Relaxed structures: BNbO4

Shear strain was applied to BNbO4 between [110] and [001]. The strain is the decrease of the right angle between them, in hundredths of a radian. Only the atoms relaxed in the strained cells.

BNbO4 (I41/amd), +1.5% shear strain between [110] and [001], relaxed in PBE (Quantum ESPRESSO):
{"group": "C2/c", "cell": {"a": 5.506, "b": 8.896, "c": 5.196, "beta": 121.13}, "sites": [["B", "4e", 0, 0.1243, 0.25], ["Nb", "4e", 0, 0.3745, 0.75], ["O", "8f", 0.0868, 0.2135, 0.0719], ["O", "8f", 0.2359, 0.464, 0.5729]]}

BNbO4 (I41/amd), +3% shear strain between [110] and [001], relaxed in PBE (Quantum ESPRESSO):
{"group": "C2/c", "cell": {"a": 5.506, "b": 8.896, "c": 5.161, "beta": 120.5}, "sites": [["B", "4e", 0, 0.1235, 0.25], ["Nb", "4e", 0, 0.374, 0.75], ["O", "8f", 0.0867, 0.2132, 0.0713], ["O", "8f", 0.2363, 0.4643, 0.5734]]}

BNbO4 (I41/amd), +4.5% shear strain between [110] and [001], relaxed in PBE (Quantum ESPRESSO):
{"group": "C2/c", "cell": {"a": 5.507, "b": 8.896, "c": 5.126, "beta": 119.87}, "sites": [["B", "4e", 0, 0.1228, 0.25], ["Nb", "4e", 0, 0.3735, 0.75], ["O", "8f", 0.0866, 0.2129, 0.0707], ["O", "8f", 0.2367, 0.4645, 0.5738]]}
